Relaxed structures: Ru4SiGe

In Ru4SiGe, every Ru atom was replaced by Co or Mo. Each began in the structure of Ru4SiGe, and the atoms and the lattice relaxed within its symmetry.

Ru4SiGe (Pmc21), relaxed in PBEsol (our DFT code):
{"group": "Pmc2_1", "cell": {"a": 4.037, "b": 7.447, "c": 5.277}, "sites": [["Ge", "2b", 0.5, 0.1502, 0.3018], ["Ru", "2a", 0, 0.0359, 0.5187], ["Ru", "2a", 0, 0.3197, 0.1644], ["Ru", "2b", 0.5, 0.191, 0.8302], ["Ru", "2b", 0.5, 0.4652, 0.4864], ["Si", "2a", 0, 0.3481, 0.6985]]}

Ru4SiGe (Pmc21), relaxed in BEEF-vdW (VASP):
{"group": "Pmc2_1", "cell": {"a": 4.09, "b": 7.526, "c": 5.363}, "sites": [["Ge", "2b", 0.5, 0.1502, 0.2989], ["Ru", "2a", 0, 0.0374, 0.5182], ["Ru", "2a", 0, 0.3216, 0.1634], ["Ru", "2b", 0.5, 0.1907, 0.8301], ["Ru", "2b", 0.5, 0.464, 0.4875], ["Si", "2a", 0, 0.3478, 0.7018]]}

Ru4SiGe (Pmc21), relaxed in r2SCAN (our DFT code):
{"group": "Pmc2_1", "cell": {"a": 4.053, "b": 7.452, "c": 5.312}, "sites": [["Ge", "2b", 0.5, 0.1512, 0.2999], ["Ru", "2a", 0, 0.0373, 0.5165], ["Ru", "2a", 0, 0.3209, 0.1632], ["Ru", "2b", 0.5, 0.1903, 0.8308], ["Ru", "2b", 0.5, 0.4643, 0.4882], ["Si", "2a", 0, 0.3473, 0.7013]]}

Ru4SiGe (Pmc21), relaxed in HSE06 (our DFT code):
{"group": "Pmc2_1", "cell": {"a": 4.043, "b": 7.397, "c": 5.279}, "sites": [["Ge", "2b", 0.5, 0.1533, 0.3017], ["Ru", "2a", 0, 0.0355, 0.515], ["Ru", "2a", 0, 0.3211, 0.1628], ["Ru", "2b", 0.5, 0.1892, 0.8311], ["Ru", "2b", 0.5, 0.4655, 0.4898], ["Si", "2a", 0, 0.345, 0.6997]]}

Ru4SiGe (Pmc21), relaxed in HSEsol (our DFT code):
{"group": "Pmc2_1", "cell": {"a": 4.019, "b": 7.356, "c": 5.239}, "sites": [["Ge", "2b", 0.5, 0.1533, 0.3027], ["Ru", "2a", 0, 0.035, 0.5152], ["Ru", "2a", 0, 0.3206, 0.1632], ["Ru", "2b", 0.5, 0.1891, 0.8312], ["Ru", "2b", 0.5, 0.4659, 0.4893], ["Si", "2a", 0, 0.3452, 0.6985]]}

Co4SiGe (Pmc21), spin-polarized, relaxed in PBEsol (our DFT code):
{"group": "Pmc2_1", "cell": {"a": 3.713, "b": 7.058, "c": 4.884}, "sites": [["Co", "2a", 0, 0.0315, 0.5434], ["Co", "2a", 0, 0.3208, 0.1687], ["Co", "2b", 0.5, 0.191, 0.8231], ["Co", "2b", 0.5, 0.4707, 0.4634], ["Ge", "2b", 0.5, 0.1451, 0.2996], ["Si", "2a", 0, 0.3567, 0.7018]]}

Mo4SiGe (Pmc21), relaxed in BEEF-vdW (VASP):
{"group": "Pmc2_1", "cell": {"a": 4.241, "b": 8.042, "c": 5.348}, "sites": [["Ge", "2b", 0.5, 0.1378, 0.2984], ["Mo", "2a", 0, 0.0346, 0.5822], ["Mo", "2a", 0, 0.3162, 0.1954], ["Mo", "2b", 0.5, 0.1924, 0.8024], ["Mo", "2b", 0.5, 0.474, 0.422], ["Si", "2a", 0, 0.3616, 0.6996]]}

Mo4SiGe (Pmc21), relaxed in r2SCAN (our DFT code):
{"group": "Pmc2_1", "cell": {"a": 4.221, "b": 7.985, "c": 5.323}, "sites": [["Ge", "2b", 0.5, 0.1377, 0.2979], ["Mo", "2a", 0, 0.0341, 0.5842], ["Mo", "2a", 0, 0.3161, 0.197], ["Mo", "2b", 0.5, 0.1921, 0.8015], ["Mo", "2b", 0.5, 0.4731, 0.4188], ["Si", "2a", 0, 0.3615, 0.7007]]}

Mo4SiGe (Pmc21), relaxed in HSE06 (our DFT code):
{"group": "Pmc2_1", "cell": {"a": 4.201, "b": 7.935, "c": 5.322}, "sites": [["Ge", "2b", 0.5, 0.137, 0.296], ["Mo", "2a", 0, 0.0363, 0.5875], ["Mo", "2a", 0, 0.3162, 0.2006], ["Mo", "2b", 0.5, 0.1923, 0.7992], ["Mo", "2b", 0.5, 0.4718, 0.4146], ["Si", "2a", 0, 0.3621, 0.7023]]}

Mo4SiGe (Pmc21), relaxed in HSEsol (our DFT code):
{"group": "Pmc2_1", "cell": {"a": 4.179, "b": 7.882, "c": 5.284}, "sites": [["Ge", "2b", 0.5, 0.1375, 0.2977], ["Mo", "2a", 0, 0.0347, 0.5858], ["Mo", "2a", 0, 0.3159, 0.199], ["Mo", "2b", 0.5, 0.1919, 0.8005], ["Mo", "2b", 0.5, 0.472, 0.4159], ["Si", "2a", 0, 0.3616, 0.701]]}

Co4SiGe (Pmc21), held on the lattice of Ru4SiGe, spin-polarized, relaxed in PBEsol (our DFT code):
{"group": "Pmc2_1", "cell": {"a": 4.037, "b": 7.447, "c": 5.277}, "sites": [["Co", "2a", 0, 0.0452, 0.5316], ["Co", "2a", 0, 0.319, 0.1637], ["Co", "2b", 0.5, 0.1994, 0.8241], ["Co", "2b", 0.5, 0.4657, 0.4752], ["Ge", "2b", 0.5, 0.1435, 0.2832], ["Si", "2a", 0, 0.3619, 0.7222]]}

Co4SiGe (Pmc21), held on the lattice of Ru4SiGe, spin-polarized, relaxed in r2SCAN (our DFT code) (doubtful):
{"group": "Pmc2_1", "cell": {"a": 4.053, "b": 7.453, "c": 5.312}, "sites": [["Co", "2a", 0, 0.0238, 0.51], ["Co", "2a", 0, 0.3043, 0.1719], ["Co", "2b", 0.5, 0.2197, 0.8025], ["Co", "2b", 0.5, 0.4568, 0.4964], ["Ge", "2b", 0.5, 0.1313, 0.2669], ["Si", "2a", 0, 0.3862, 0.7523]]}

Co4SiGe (Pmc21), held on the lattice of Ru4SiGe, spin-polarized, relaxed in HSE06 (our DFT code) (doubtful):
{"group": "Pmc2_1", "cell": {"a": 4.043, "b": 7.398, "c": 5.279}, "sites": [["Co", "2a", 0, 0.068, 0.5204], ["Co", "2a", 0, 0.302, 0.1847], ["Co", "2b", 0.5, 0.213, 0.8058], ["Co", "2b", 0.5, 0.4759, 0.4901], ["Ge", "2b", 0.5, 0.1257, 0.254], ["Si", "2a", 0, 0.3785, 0.7451]]}

Co4SiGe (Pmc21), held on the lattice of Ru4SiGe, spin-polarized, relaxed in HSEsol (our DFT code) (doubtful):
{"group": "Pmc2_1", "cell": {"a": 4.019, "b": 7.356, "c": 5.24}, "sites": [["Co", "2a", 0, 0.0672, 0.5121], ["Co", "2a", 0, 0.3046, 0.1916], ["Co", "2b", 0.5, 0.2122, 0.8087], ["Co", "2b", 0.5, 0.4755, 0.4923], ["Ge", "2b", 0.5, 0.1208, 0.2505], ["Si", "2a", 0, 0.374, 0.7448]]}
